Orthorhombic Co7Hg5C3 from first principles

The starting structure is that of Ir7Zn5B3 (Pmma), with Ir replaced by Co, B replaced by C, and Zn replaced by Hg.

Method
VASP relaxed the atoms and the lattice in PBE, with PBE PAW potentials (C, Co, Hg), a 520 eV cutoff, Gaussian smearing of 0.1 eV and 3×10×2 k-points along the computed cell's own vectors. The spins are collinear and spin–orbit coupling is left out, so no moment has an orbital part. An atom's moment is the part within a sphere round it, so the atoms' moments needn't add up to the cell's. In a test, such moments on V to Ni lay typically 0.2 to 0.4 μB from measured ordered moments. In a test, a search of spin orders like the one below ended with antiparallel spins for three in four known antiferromagnets, and with parallel ones for seven in eight ferromagnets.

Computing times, on virtual CPUs of a shared server
Method | k-points | Work | Runs | Total CPU time
PBE (VASP) | 3×10×2 | 1 cell of 30 atoms, relaxed | 5 | 15 h
A total includes any relaxation, mostly from another method's geometry, and further runs for band edges, spin states, other properties or references, whose cells and meshes can differ.

A machine-learned potential finds that the relaxed structure, once disturbed, distorts and gains about 28 meV per atom or more. The atoms moved far, or the cell changed much in shape, as it relaxed. So its bonds may not be those of the starting structure. The PBE formation energy is against the pure elements, each relaxed by the same method, and has no fitted corrections. In a test on known compounds, such values lay typically 0.05 eV per atom from measured enthalpies, and over 0.18 in one case of ten.

Structure
The crystal is orthorhombic, Pmma (No. 51), with a = 10.789 Å, b = 2.752 Å, c = 13.340 Å. These and the sites are of the conventional cell, and the computed one has 30 atoms.

Element | Site | Position | Spin moment in PBE (μB)
C | 2f | 3/4, 1/2, 0.0472 | −0.03
C | 4j | 0.1221, 1/2, 0.4383 | −0.02
Co | 2c | 0, 0, 1/2 | 0.60
Co | 2e | 3/4, 0, 0.1572 | 0.87
Co | 2e | 1/4, 0, 0.4904 | 0.70
Co | 4i | 0.1384, 0, 0.0024 | 0.29
Co | 4i | 0.1166, 0, 0.3426 | 0.17
Hg | 2f | 1/4, 1/2, 0.1959 | −0.01
Hg | 4j | 0.5048, 1/2, 0.1382 | −0.01
Hg | 4j | 0.1185, 1/2, 0.6676 | −0.01

Results
Property | Method and value
Net spin moment of the 30-atom cell | PBE gives 5.76 μB
Formation energy | PBE gives 0.437 eV/atom
Volume | PBE gives 13.20 Å³ per atom

In PBE the state given has parallel spins, and no gap or one of under 0.1 eV. Its spins started with sizes of 2.5 μB on Co. The crystal was first relaxed from a start with parallel spins, and two other patterns of signs were then tried at that geometry. The first state is the one given. The nearest other had antiparallel spins that don't cancel, with a net moment of 3.03 μB for this cell, and lay 2 meV per atom of Co above it. So small a difference leaves the true order open. The relaxation kept the symmetry of the atoms and their starting spins. Any distortions of under 0.02 Å were then averaged out.

As the formation energy is positive, the crystal is unstable against its elements in this method.